Relaxed structures: Li9Al4

Films of Li9Al4 with (001) faces were cut to different thicknesses. Each has the bulk's composition, and bare surfaces. The in-plane lattice was held at the bulk's, and all atoms relaxed.

Li9Al4 (C2/m), relaxed in PBEsol (GPAW):
{"group": "C2/m", "cell": {"a": 18.644, "b": 4.45, "c": 5.376, "beta": 105.35}, "sites": [["Al", "4i", 0.1144, 0.5, 0.9336], ["Al", "4i", 0.151, 0, 0.2169], ["Li", "2a", 0, 0, 0], ["Li", "4i", 0.0434, 0.5, 0.3236], ["Li", "4i", 0.0846, 0, 0.6377], ["Li", "4i", 0.1922, 0.5, 0.5273], ["Li", "4i", 0.2326, 0, 0.8425]]}

The (001) surface of Li9Al4 (C2/m), 5.2 Å film, relaxed in PBEsol (GPAW):
13
Lattice="4.4504 0 0 -2.2252 9.3219 0 0 0 17.8737" pbc="T T F"
Li 0 0.108 6.501
Li 0 6.672 7.005
Li 2.225 2.485 7.167
Li 0 3.937 8.063
Al 0 9.239 8.174
Al 2.225 5.202 8.853
Li 2.225 7.898 8.937
Al 0 1.272 9.02
Al 0 6.557 9.7
Li 2.225 2.536 9.81
Li 0 3.989 10.707
Li 0 9.124 10.869
Li 2.225 6.366 11.373

The (001) surface of Li9Al4 (C2/m), 10.3 Å film, relaxed in PBEsol (GPAW):
26
Lattice="4.4504 0 0 -2.2252 9.3219 0 0 0 23.0284" pbc="T T F"
Li 2.225 2.915 6.468
Li 0 0.502 6.945
Li 0 7.239 7.114
Al 2.225 5.39 7.951
Li 0 3.302 8.188
Al 2.225 0.836 8.457
Li 2.225 7.864 8.932
Al 0 5.717 9.406
Li 2.225 3.32 9.792
Al 0 1.1 9.962
Li 0 8.285 10.522
Li 2.225 5.791 10.903
Li 0 3.642 11.398
Li 2.225 1.408 11.631
Li 2.225 8.581 12.125
Li 0 6.087 12.506
Al 2.225 3.95 13.067
Li 0 1.73 13.236
Al 0 8.655 13.623
Li 2.225 6.508 14.096
Al 0 4.214 14.571
Li 2.225 1.748 14.841
Al 2.225 8.982 15.077
Li 0 7.133 15.915
Li 2.225 4.548 16.083
Li 0 2.135 16.561

The (001) surface of Li9Al4 (C2/m), 15.5 Å film, relaxed in PBEsol (GPAW):
39
Lattice="4.4504 0 0 -2.2252 9.3219 0 0 0 28.1831" pbc="T T F"
Li 2.225 2.858 6.494
Li 0 0.476 6.954
Li 0 7.204 7.059
Al 2.225 5.35 7.932
Li 0 3.35 8.168
Al 2.225 0.744 8.47
Li 2.225 7.841 8.944
Al 0 5.761 9.382
Li 2.225 3.254 9.745
Al 0 1.108 9.951
Li 0 8.289 10.592
Li 2.225 5.751 10.853
Li 0 3.655 11.366
Li 2.225 1.418 11.632
Li 2.225 8.54 12.183
Li 0 6.145 12.476
Al 2.225 3.975 12.999
Li 0 1.687 13.256
Al 0 8.75 13.727
Li 2.225 6.474 14.092
Al 0 4.198 14.456
Li 2.225 1.939 14.927
Al 2.225 8.973 15.185
Li 0 6.802 15.707
Li 2.225 4.408 16
Li 0 2.208 16.551
Li 0 9.293 16.817
Li 2.225 7.197 17.33
Li 0 4.659 17.591
Al 2.225 2.518 18.233
Li 0 0.372 18.438
Al 0 7.187 18.801
Li 2.225 5.107 19.239
Al 0 2.882 19.713
Li 2.225 0.276 20.015
Al 2.225 7.597 20.251
Li 0 5.744 21.124
Li 2.225 3.15 21.229
Li 0 0.768 21.689
